Monoclinic HfMo3Te8 from first principles

This crystal was built from ZrMo3Te8 (Pm; itself made from MoTe2 by substitution) by replacing Zr by Hf.

Method
Structure relaxed by rVV10 in a DFT program. Also run on that structure: r2SCAN.

Computing times, on virtual CPUs of a shared Intel Xeon (Granite Rapids) server
Method | k-points | One run
rVV10 | 5×9×2 | 2.8 min on 2 CPUs
r2SCAN | 5×9×2 | 4.2 min on 1 CPU
One run is the wall time to compute the 12-atom cell from scratch, at fixed geometry with those k-points, plus any analysis of its bands, orbitals and charges, which differs between methods.

A machine-learned potential finds that this structure, once disturbed, distorts and gains at least 21 meV per atom. The density of states is a broadened average over interpolated bands, and can be 20% or more from the value at the Fermi level itself. The geometry comes from the rVV10 functional, which tends to make lattice constants too large, by up to about 3%. The k-mesh alone can make changes of about 3% in the density of states, so its trend here is hardly resolved.

Structure
data_HfMo3Te8
_symmetry_space_group_name_H-M 'Pm'
_symmetry_Int_Tables_number 6
_cell_length_a 6.624
_cell_length_b 3.583
_cell_length_c 13.76
_cell_angle_alpha 90
_cell_angle_beta 93.58
_cell_angle_gamma 90
loop_
_atom_site_label
_atom_site_fract_x
_atom_site_fract_y
_atom_site_fract_z
Hf1 0.7 0.5 0.495
Mo1 0.1703 0.5 0.0082
Mo2 0.8099 0 0.9938
Mo3 0.3209 0 0.503
Te1 0.5764 0.5 0.103
Te2 0.4036 0 0.8975
Te3 0.087 0 0.1511
Te4 0.8946 0.5 0.8509
Te5 0.5593 0 0.3424
Te6 0.4363 0.5 0.6514
Te7 0.078 0.5 0.39
Te8 0.9637 0 0.6135

Properties
Property | Method and value
Formation energy (eV/atom) | rVV10 gives −0.246
Volume per atom (Å³) | rVV10 gives 27.16
Density of states within 0.4 eV of E_F (states/eV per atom) | rVV10 gives 0.52, r2SCAN gives 0.47

It has no band gap in rVV10, and the states at the Fermi level are mainly Te p and Mo d.